Relaxed structures: Mg2CdWO6

In Mg2CdWO6, every O atom was replaced by Se or Te. Each began in the structure of Mg2CdWO6, and the atoms and the lattice relaxed within its symmetry.

Mg2CdWO6 (Imm2), relaxed in LDA (SIESTA):
{"group": "Imm2", "cell": {"a": 6.04, "b": 6.322, "c": 7.58}, "sites": [["Cd", "2b", 0, 0.5, 0.8612], ["Mg", "4d", 0, 0.266, 0.3526], ["O", "4c", 0.184, 0, 0.2857], ["O", "4c", 0.2402, 0.5, 0.4112], ["O", "4d", 0, 0.2856, 0.0923], ["W", "2a", 0, 0, 0.0451]]}

Mg2CdWSe6 (Imm2), unstable to distortion according to a learned potential, relaxed in PBEsol (GPAW):
{"group": "Imm2", "cell": {"a": 7.78, "b": 8.038, "c": 9.523}, "sites": [["Cd", "2b", 0, 0.5, 0.857], ["Mg", "4d", 0, 0.2629, 0.3609], ["Se", "4c", 0.191, 0, 0.2966], ["Se", "4c", 0.2446, 0.5, 0.3985], ["Se", "4d", 0, 0.2938, 0.0896], ["W", "2a", 0, 0, 0.042]]}

Mg2CdWSe6 (Imm2), unstable to distortion according to a learned potential, relaxed in LDA (SIESTA):
{"group": "Imm2", "cell": {"a": 7.819, "b": 8.031, "c": 9.162}, "sites": [["Cd", "2b", 0, 0.5, 0.8474], ["Mg", "4d", 0, 0.2637, 0.3706], ["Se", "4c", 0.1899, 0, 0.3021], ["Se", "4c", 0.2446, 0.5, 0.3916], ["Se", "4d", 0, 0.2939, 0.0874], ["W", "2a", 0, 0, 0.0392]]}
